Relaxed structures from a DFT study of InAs (F-43m) with Tl on 3.12% of the In sites (5.6×10²⁰ cm⁻³); periodic array of neutral dopants, at the undoped r2SCAN+rVV10 lattice

They can include metastable forms, forms that only their symmetry keeps from distorting, and reference structures, such as a clean host or a free molecule. Many lattices were held, and may come from another functional.

A doped cell (32 As, 31 In and 1 Tl atoms), relaxed in r2SCAN on the undoped crystal's lattice:
64
Lattice="12.1647 0 0 0 12.1647 0 0 0 12.1647" pbc="T T T"
In 6.084 -0.001 0.006
In 9.118 3.045 0.008
In 6.081 6.078 0.005
In 12.163 6.081 0.004
In 3.051 9.109 0.001
Tl 0.002 12.159 0.006
As 1.55 1.549 1.547
As 7.604 1.517 1.529
As 4.563 4.563 1.527
As 10.644 4.56 1.527
As 1.521 7.6 1.524
As 7.598 7.598 1.523
As 4.561 10.641 1.522
As 10.611 10.612 1.55
In 6.081 3.039 3.044
In 3.039 6.08 3.046
In 9.122 6.082 3.043
In 6.082 9.123 3.043
In 3.047 12.161 3.049
In 0.001 3.046 3.053
In -0.001 9.114 3.05
In 9.117 12.161 3.058
As 4.563 1.52 4.568
As 10.644 1.521 4.566
As 1.522 4.564 4.572
As 7.6 4.562 4.562
As 4.561 7.602 4.563
As 10.64 7.597 4.568
As 1.518 10.644 4.562
As 7.595 10.64 4.571
In -0.001 -0.001 6.085
In 3.04 3.039 6.088
In 9.119 3.042 6.083
In 6.08 6.081 6.084
In 12.161 6.079 6.087
In 3.039 9.122 6.081
In 9.12 9.12 6.085
In 6.077 12.163 6.087
As 1.521 1.517 7.607
As 7.596 1.524 7.601
As 4.56 4.561 7.605
As 10.638 4.562 7.603
As 1.519 7.599 7.6
As 7.602 7.599 7.606
As 4.562 10.638 7.602
As 10.639 10.645 7.603
In 9.115 0.003 9.119
In 0.001 3.046 9.119
In 6.079 3.041 9.126
In 3.039 6.083 9.124
In 9.119 6.077 9.129
In 6.083 9.122 9.124
In 12.157 9.116 9.114
In 3.047 12.162 9.123
As 4.563 1.518 10.647
As 10.619 1.545 10.622
As 1.518 4.564 10.644
As 7.598 4.56 10.649
As 4.568 7.595 10.642
As 10.642 7.599 10.644
As 1.546 10.61 10.619
As 7.6 10.645 10.644
In 3.049 3.051 12.159
In 9.112 9.112 12.158
